Relaxed structures: WIr3

In WIr3, one Ir atom in 18 was replaced by Na, Sc or Ta. All runs used one cell of 24 atoms, in which the atoms and the lattice relaxed.

Na substituting for Ir in WIr3 (P63/mmc), 1 in 18, relaxed in r2SCAN:
24
Lattice="5.5237 0 4.4059 -2.7634 4.771 4.4079 -2.7634 -4.771 4.4079" pbc="T T T"
Ir -1.4 -0.823 3.278
Ir 1.388 -0.822 3.272
Ir 0.008 1.561 3.314
Ir -1.404 -3.959 5.493
W -2.783 -1.599 5.518
W 2.78 -1.599 5.5
Na -0.001 -1.508 5.509
Ir -1.406 0.826 5.508
Ir 1.403 0.826 5.51
Ir 4.159 0.809 5.492
Ir -2.796 3.189 5.516
W -0.001 3.184 5.509
W -0.01 -3.186 7.746
Ir 2.761 -3.185 7.712
Ir -4.149 -0.801 7.723
Ir -1.39 -0.822 7.746
Ir 1.397 -0.823 7.741
W -2.756 1.585 7.68
Ir -0.011 1.561 7.704
W 2.761 1.577 7.712
Ir 1.383 3.97 7.703
Ir 0.03 -1.582 9.91
Ir -1.362 0.812 9.933
Ir 1.363 0.809 9.932

Na substituting for Ir in WIr3 (P63/mmc), 1 in 18, relaxed in PBEsol:
24
Lattice="5.5027 0 4.3922 -2.7525 4.7546 4.3936 -2.7525 -4.7546 4.3936" pbc="T T T"
Ir -1.393 -0.816 3.266
Ir 1.382 -0.816 3.262
Ir 0.008 1.557 3.303
Ir -1.398 -3.95 5.476
W -2.771 -1.593 5.5
W 2.769 -1.593 5.482
Na -0.001 -1.509 5.491
Ir -1.398 0.821 5.49
Ir 1.396 0.821 5.492
Ir 4.142 0.805 5.475
Ir -2.78 3.178 5.499
W -0.001 3.173 5.491
W -0.009 -3.174 7.719
Ir 2.75 -3.174 7.688
Ir -4.133 -0.798 7.696
Ir -1.384 -0.816 7.721
Ir 1.391 -0.816 7.717
W -2.746 1.58 7.658
Ir -0.01 1.557 7.679
W 2.75 1.572 7.688
Ir 1.379 3.957 7.68
Ir 0.026 -1.577 9.877
Ir -1.356 0.804 9.901
Ir 1.359 0.805 9.9

Sc substituting for Ir in WIr3 (P63/mmc), 1 in 18, relaxed in r2SCAN:
24
Lattice="5.5357 0 4.4214 -2.7697 4.781 4.4237 -2.7697 -4.781 4.4237" pbc="T T T"
Ir -1.401 -0.832 3.313
Ir 1.399 -0.824 3.297
Ir 0.006 1.58 3.318
Ir -1.396 -3.947 5.532
W -2.825 -1.621 5.545
W 2.822 -1.621 5.512
Sc -0.002 -1.501 5.529
Ir -1.408 0.828 5.517
Ir 1.405 0.828 5.54
Ir 4.171 0.797 5.537
Ir -2.805 3.207 5.544
W -0.002 3.191 5.529
Ir 2.766 -3.188 7.739
Ir 1.398 -0.832 7.745
W -2.766 1.56 7.662
Ir -0.009 1.58 7.739
W 2.766 1.584 7.739
Ir 1.39 3.99 7.716
W -0.007 -3.221 7.819
Ir -4.163 -0.791 7.765
Ir -1.402 -0.824 7.76
Ir 0.032 -1.574 9.937
Ir -1.377 0.834 9.949
Ir 1.362 0.797 9.942

Sc substituting for Ir in WIr3 (P63/mmc), 1 in 18, relaxed in PBEsol:
24
Lattice="5.5124 0 4.4054 -2.7577 4.7636 4.4072 -2.7577 -4.7636 4.4072" pbc="T T T"
Ir -1.393 -0.825 3.299
Ir 1.391 -0.82 3.286
Ir 0.006 1.574 3.308
Ir -1.39 -3.938 5.51
W -2.805 -1.61 5.524
W 2.802 -1.61 5.493
Sc -0.001 -1.507 5.508
Ir -1.398 0.82 5.498
Ir 1.396 0.82 5.518
Ir 4.154 0.795 5.515
Ir -2.788 3.194 5.522
W -0.001 3.181 5.508
W -2.755 1.558 7.641
Ir 2.755 -3.176 7.711
Ir -4.146 -0.788 7.732
Ir -1.393 -0.82 7.73
Ir 1.391 -0.825 7.717
Ir -0.008 1.574 7.708
W 2.755 1.58 7.711
Ir 1.386 3.976 7.692
W -0.005 -3.205 7.783
Ir 0.028 -1.57 9.902
Ir -1.37 0.825 9.913
Ir 1.356 0.795 9.907

Ta substituting for Ir in WIr3 (P63/mmc), 1 in 18, relaxed in r2SCAN:
24
Lattice="5.5134 0 4.415 -2.7562 4.7957 4.4144 -2.7562 -4.7957 4.4144" pbc="T T T"
Ir -1.387 -0.803 3.313
Ir 1.388 -0.804 3.305
Ir 0.003 1.591 3.312
Ir -1.386 -3.986 5.517
W -2.76 -1.609 5.525
Ta 0 -1.586 5.518
W 2.761 -1.609 5.511
Ir -1.384 0.817 5.507
Ir 1.385 0.817 5.529
Ir 4.152 0.801 5.529
Ir -2.772 3.207 5.535
W 0 3.197 5.518
Ir 2.757 -3.2 7.726
Ir -4.145 -0.792 7.736
Ir -1.387 -0.804 7.732
Ir 1.388 -0.803 7.724
W -2.759 1.574 7.695
Ir -0.002 1.591 7.725
W 2.757 1.597 7.726
Ir 1.39 4.004 7.715
W 0.003 -3.222 7.756
Ir 0.017 -1.588 9.916
Ir -1.369 0.81 9.934
Ir 1.362 0.801 9.922

Ta substituting for Ir in WIr3 (P63/mmc), 1 in 18, relaxed in PBEsol:
24
Lattice="5.4938 0 4.4002 -2.7467 4.7774 4.3999 -2.7467 -4.7774 4.3999" pbc="T T T"
Ir -1.381 -0.8 3.301
Ir 1.381 -0.802 3.294
Ir 0.002 1.584 3.302
Ir -1.381 -3.971 5.5
W -2.751 -1.601 5.507
Ta 0 -1.579 5.5
W 2.751 -1.601 5.493
Ir -1.38 0.812 5.49
Ir 1.38 0.812 5.51
Ir 4.138 0.798 5.509
Ir -2.761 3.195 5.514
W 0 3.186 5.5
W 0.002 -3.209 7.732
Ir 2.747 -3.187 7.7
Ir -4.131 -0.789 7.709
Ir -1.381 -0.802 7.706
Ir 1.381 -0.8 7.699
W -2.749 1.569 7.668
Ir -0.002 1.584 7.699
W 2.747 1.592 7.7
Ir 1.385 3.989 7.691
Ir 0.015 -1.583 9.886
Ir -1.366 0.806 9.9
Ir 1.357 0.798 9.891

Ta substituting for Ir in WIr3 (P63/mmc), 1 in 18, relaxed in HSE12:
24
Lattice="5.4823 0 4.3841 -2.7396 4.7737 4.3821 -2.7396 -4.7737 4.3821" pbc="T T T"
Ir -1.385 -0.791 3.286
Ir 1.388 -0.795 3.279
Ir 0.005 1.583 3.287
Ir -1.386 -3.982 5.477
W -2.744 -1.601 5.48
Ta 0.001 -1.584 5.478
W 2.746 -1.601 5.477
Ir -1.374 0.815 5.467
Ir 1.377 0.815 5.49
Ir 4.131 0.796 5.496
Ir -2.76 3.197 5.505
W 0.001 3.181 5.478
W 0.007 -3.205 7.67
Ir 2.742 -3.189 7.67
Ir -4.124 -0.789 7.681
Ir -1.385 -0.795 7.678
Ir 1.388 -0.791 7.67
W -2.744 1.569 7.669
Ir -0.003 1.583 7.67
W 2.742 1.588 7.67
Ir 1.387 3.985 7.658
Ir 0.023 -1.577 9.834
Ir 1.354 0.796 9.845
Ir -1.351 0.792 9.862
